Crystal record: SnGe3S6SeTe (R3m)

This crystal was built from Sn4S6SeTe (R3m; itself made from SnS2 by substitution) by replacing 75% of the Sn by Ge in an ordered pattern.

We optimised the atoms and lattice with plane-wave PBEsol in GPAW, keeping the symmetry. We then ran the hybrid HSE06 (VASP) on the result. For comparison we relaxed it with the machine-learned potential PET-OMat-S.

Computing times, on virtual CPUs of a shared Intel Xeon server
Method | k-points | One run
PBEsol (GPAW) | 5×5×5 | 3 min on 2 CPUs
r2SCAN (VASP) | 5×5×5 | not given
HSE06 (VASP) | 3×3×3 | not given
PET-OMat-S | n/a | under 1 s on 1 CPU
One run is the wall time to compute the 12-atom cell from scratch, at fixed geometry with those k-points, plus any analysis of its bands, orbitals and charges, which differs between methods.

Spin-orbit coupling is left out of the properties listed below, though the crystal holds Te. The formation energy's elemental references include the S8 molecule. A review of the runs doubts the band gap from HSE06 (VASP), as the k-points may have missed a band edge, or a crossing of bands.

Method | Band gap (eV) | Formation energy (eV/atom) | Volume per atom (Å³) | Bulk modulus (GPa)
PBEsol | 0.00 | −0.240 | 21.28 | n/a
HSE06 | 0.29 | n/a | n/a | n/a
PET-OMat-S | n/a | −0.171 | 22.59 | 45

It has no band gap in PBEsol.

At 0 K, PET-OMat-S finds no imaginary vibration at the zone centre. Its PBEsol energy of mixing from Sn4S6SeTe and Ge4S6SeTe in the R3m structure is +8 meV/atom.

The crystal is trigonal (R3m). Its primitive cell in POSCAR format:
SnGe3S6SeTe
1.0
3.5623 5.8102 2.0567
0 5.8102 -4.1134
-3.5623 5.8102 2.0567
S Se Ge Sn Te
6 1 3 1 1
Direct
0.1368 0.6272 0.6272
0.6272 0.1368 0.6272
0.6272 0.6272 0.1368
0.6114 0.1194 0.1194
0.1194 0.6114 0.1194
0.1194 0.1194 0.6114
0.1182 0.1182 0.1182
0.8791 0.3712 0.3712
0.3712 0.8791 0.3712
0.3712 0.3712 0.8791
0.3735 0.3735 0.3735
0.6452 0.6452 0.6452

Sn has 6 S at 2.56 Å; Ge has 4 S at 2.42 to 2.45, 1 Se at 2.55 and 1 Te at 2.77 Å.